Relaxed structures: Sc2O3

In Sc2O3, every O atom was replaced by S or Se. Each began in the structure of Sc2O3, and the atoms and the lattice relaxed within its symmetry.

Sc2O3 (C2/m), relaxed in HSE06 (our DFT code):
{"group": "C2/m", "cell": {"a": 11.806, "b": 3.151, "c": 6.754, "beta": 107.19}, "sites": [["O", "4i", 0.0311, 0.5, 0.2951], ["O", "4i", 0.1587, 0, 0.0249], ["O", "4i", 0.2094, 0, 0.6455], ["Sc", "4i", 0.1382, 0, 0.3222], ["Sc", "4i", 0.1466, 0.5, 0.8269]]}

Sc2O3 (C2/m), relaxed in LDA (VASP):
{"group": "C2/m", "cell": {"a": 11.727, "b": 3.114, "c": 6.658, "beta": 107.68}, "sites": [["O", "4i", 0.0313, 0.5, 0.3004], ["O", "4i", 0.1578, 0, 0.0221], ["O", "4i", 0.2119, 0, 0.6467], ["Sc", "4i", 0.1385, 0, 0.3206], ["Sc", "4i", 0.1466, 0.5, 0.8217]]}

Sc2O3 (C2/m), relaxed in GAM (VASP):
{"group": "C2/m", "cell": {"a": 11.968, "b": 3.191, "c": 6.834, "beta": 106.78}, "sites": [["O", "4i", 0.031, 0.5, 0.2933], ["O", "4i", 0.1583, 0, 0.0256], ["O", "4i", 0.2072, 0, 0.644], ["Sc", "4i", 0.1375, 0, 0.3236], ["Sc", "4i", 0.1456, 0.5, 0.8286]]}

Sc2O3 (C2/m), relaxed in r2SCAN+D3(BJ) (our DFT code):
{"group": "C2/m", "cell": {"a": 11.792, "b": 3.144, "c": 6.73, "beta": 107.32}, "sites": [["O", "4i", 0.0311, 0.5, 0.2985], ["O", "4i", 0.1575, 0, 0.0235], ["O", "4i", 0.2104, 0, 0.6461], ["Sc", "4i", 0.1382, 0, 0.3218], ["Sc", "4i", 0.1464, 0.5, 0.8246]]}

Sc2O3 (C2/m), relaxed in r2SCANh (our DFT code):
{"group": "C2/m", "cell": {"a": 11.803, "b": 3.148, "c": 6.745, "beta": 107.25}, "sites": [["O", "4i", 0.0311, 0.5, 0.2967], ["O", "4i", 0.1582, 0, 0.0242], ["O", "4i", 0.2099, 0, 0.6458], ["Sc", "4i", 0.1383, 0, 0.3219], ["Sc", "4i", 0.1464, 0.5, 0.8257]]}

Sc2S3 (C2/m), relaxed in HSE06 (our DFT code):
{"group": "C2/m", "cell": {"a": 13.855, "b": 3.718, "c": 8.587, "beta": 105.47}, "sites": [["S", "4i", 0.0239, 0.5, 0.3075], ["S", "4i", 0.1485, 0, 0.0299], ["S", "4i", 0.21, 0, 0.6461], ["Sc", "4i", 0.1422, 0, 0.3298], ["Sc", "4i", 0.1586, 0.5, 0.8376]]}

Sc2S3 (C2/m), relaxed in PBEsol (our DFT code):
{"group": "C2/m", "cell": {"a": 13.632, "b": 3.67, "c": 8.537, "beta": 105.01}, "sites": [["S", "4i", 0.0225, 0.5, 0.3126], ["S", "4i", 0.1457, 0, 0.0314], ["S", "4i", 0.2096, 0, 0.6471], ["Sc", "4i", 0.1432, 0, 0.3326], ["Sc", "4i", 0.1594, 0.5, 0.8393]]}

Sc2S3 (C2/m), relaxed in LDA (VASP):
{"group": "C2/m", "cell": {"a": 13.455, "b": 3.636, "c": 8.48, "beta": 104.75}, "sites": [["S", "4i", 0.0218, 0.5, 0.3155], ["S", "4i", 0.1443, 0, 0.0322], ["S", "4i", 0.2091, 0, 0.6475], ["Sc", "4i", 0.1436, 0, 0.3338], ["Sc", "4i", 0.1595, 0.5, 0.8402]]}

Sc2S3 (C2/m), relaxed in GAM (VASP):
{"group": "C2/m", "cell": {"a": 14.002, "b": 3.756, "c": 8.63, "beta": 105.45}, "sites": [["S", "4i", 0.0255, 0.5, 0.3036], ["S", "4i", 0.1501, 0, 0.0293], ["S", "4i", 0.2087, 0, 0.6455], ["Sc", "4i", 0.1421, 0, 0.3306], ["Sc", "4i", 0.157, 0.5, 0.8379]]}

Sc2S3 (C2/m), relaxed in r2SCAN+D3(BJ) (our DFT code):
{"group": "C2/m", "cell": {"a": 13.707, "b": 3.7, "c": 8.57, "beta": 105.08}, "sites": [["S", "4i", 0.0231, 0.5, 0.3111], ["S", "4i", 0.146, 0, 0.0307], ["S", "4i", 0.2091, 0, 0.6466], ["Sc", "4i", 0.1427, 0, 0.3319], ["Sc", "4i", 0.1585, 0.5, 0.8389]]}

Sc2Se3 (C2/m), relaxed in PBEsol (our DFT code):
{"group": "C2/m", "cell": {"a": 14.078, "b": 3.813, "c": 9.011, "beta": 104.67}, "sites": [["Sc", "4i", 0.1446, 0, 0.3334], ["Sc", "4i", 0.1629, 0.5, 0.8431], ["Se", "4i", 0.0202, 0.5, 0.315], ["Se", "4i", 0.1402, 0, 0.0314], ["Se", "4i", 0.2068, 0, 0.6458]]}

Sc2Se3 (C2/m), relaxed in r2SCAN (our DFT code):
{"group": "C2/m", "cell": {"a": 14.339, "b": 3.871, "c": 9.078, "beta": 104.98}, "sites": [["Sc", "4i", 0.1439, 0, 0.3314], ["Sc", "4i", 0.1614, 0.5, 0.8409], ["Se", "4i", 0.022, 0.5, 0.3099], ["Se", "4i", 0.1435, 0, 0.0302], ["Se", "4i", 0.2074, 0, 0.6452]]}

Sc2Se3 (C2/m), relaxed in LDA (VASP):
{"group": "C2/m", "cell": {"a": 13.906, "b": 3.778, "c": 8.94, "beta": 104.49}, "sites": [["Sc", "4i", 0.1453, 0, 0.3345], ["Sc", "4i", 0.1629, 0.5, 0.8437], ["Se", "4i", 0.0199, 0.5, 0.3171], ["Se", "4i", 0.1389, 0, 0.032], ["Se", "4i", 0.2061, 0, 0.6461]]}

Sc2Se3 (C2/m), relaxed in GAM (VASP):
{"group": "C2/m", "cell": {"a": 14.652, "b": 3.943, "c": 9.199, "beta": 105.08}, "sites": [["Sc", "4i", 0.1426, 0, 0.3307], ["Sc", "4i", 0.1611, 0.5, 0.8407], ["Se", "4i", 0.0235, 0.5, 0.3054], ["Se", "4i", 0.1461, 0, 0.0288], ["Se", "4i", 0.2078, 0, 0.6447]]}

Sc2Se3 (C2/m), relaxed in r2SCAN+D3(BJ) (our DFT code):
{"group": "C2/m", "cell": {"a": 14.194, "b": 3.847, "c": 9.036, "beta": 104.8}, "sites": [["Sc", "4i", 0.1439, 0, 0.3323], ["Sc", "4i", 0.1616, 0.5, 0.8418], ["Se", "4i", 0.0212, 0.5, 0.3127], ["Se", "4i", 0.1416, 0, 0.0306], ["Se", "4i", 0.207, 0, 0.6455]]}

Sc2Se3 (C2/m), relaxed in r2SCANh (our DFT code):
{"group": "C2/m", "cell": {"a": 14.334, "b": 3.869, "c": 9.067, "beta": 105.03}, "sites": [["Sc", "4i", 0.1435, 0, 0.3309], ["Sc", "4i", 0.1613, 0.5, 0.8407], ["Se", "4i", 0.022, 0.5, 0.3099], ["Se", "4i", 0.1438, 0, 0.03], ["Se", "4i", 0.2077, 0, 0.6451]]}
